AuBPAs (Pmm2)

AuBPAs was modelled from InBPAs (Pmm2; itself made from GaAlP2 by substitution) by replacing In by Au.

Our DFT code relaxed the cell in r2SCAN, with our DFT code's soft PAW datasets, plane waves to 500 eV, Gaussian smearing of 0.1 eV. A copy was also relaxed with PBEsol (our DFT code).

Computing times, on virtual CPUs of a shared AMD EPYC server
Method | k-points | One run
r2SCAN (our DFT code) | 11×11×7 | 57 s on 1 CPU
r2SCAN (VASP) | 11×11×7 | not given
PBEsol (our DFT code) | 11×11×7 | 42 s on 1 CPU
LAK (VASP) | 11×11×7 | not given
MS-PBEl (VASP) | 11×11×7 | not given
HSE06 (our DFT code) | 9×9×6 | 90 s on 2 CPUs
One run is the wall time to compute the 4-atom cell from scratch, at fixed geometry with those k-points, plus any analysis of its bands, orbitals and charges, which differs between methods.

The formation energy's elemental references include orthorhombic P. The plasma energy is the unscreened one, from the bands' slopes on the Fermi surface, which was sampled on a fine grid of its own, and not on the k-mesh. It is not the plasmon's energy, which is shifted by transitions between bands. Among metals that have been measured, Drude fits to optical data mostly come within 10% of such values for simple and noble metals. They are up to about 40% lower for transition metals and their compounds, and lower still for strongly correlated ones. The mean over directions is a root mean square. Spin-orbit coupling can matter with Au: in tests on metals with 5d elements, it lowered the plasma energy by 5% typically and 17% at most. The product ρλ of resistivity and mean free path follows from the Fermi surface alone, which was sampled on a fine grid of its own, and not on the k-mesh. It assumes one mean free path λ for all electrons, and gives neither ρ nor λ by itself. The smaller it is, the less resistivity a thin film's or wire's surfaces add. As a guide to real films it is rough: among metals that have been measured, fits to resistivity against thickness match it for some, and are larger for most, at times tenfold. The mean over directions is a harmonic one. Spin-orbit coupling can matter with Au: in tests on W and Pt, it raised ρλ by 10 to 25%.

The crystal is orthorhombic (Pmm2). Its primitive cell in extended XYZ format, in Å:
4
Lattice="3.3715 0 0 0 3.2061 0 0 0 6.0626" pbc="T T T"
B 0 0 0.087
P 0 1.603 1.185
As 1.686 0 4.936
Au 1.686 1.603 2.886

Formation energy (eV/atom): r2SCAN gives −0.069, PBEsol gives −0.059
Volume per atom (Å³): r2SCAN gives 16.38, PBEsol gives 16.06
Drude plasma energy (mean over directions), in eV: r2SCAN gives 4.25, PBEsol gives 4.25
Resistivity times mean free path, ρλ (mean over directions), in 10⁻¹⁶ Ω m²: r2SCAN gives 21.3, PBEsol gives 20.7

It has no band gap in r2SCAN. It has none in HSE06 either.

At 0 K, PBEsol finds an imaginary vibration in a supercell of 128 atoms, which may only come from too few k-points.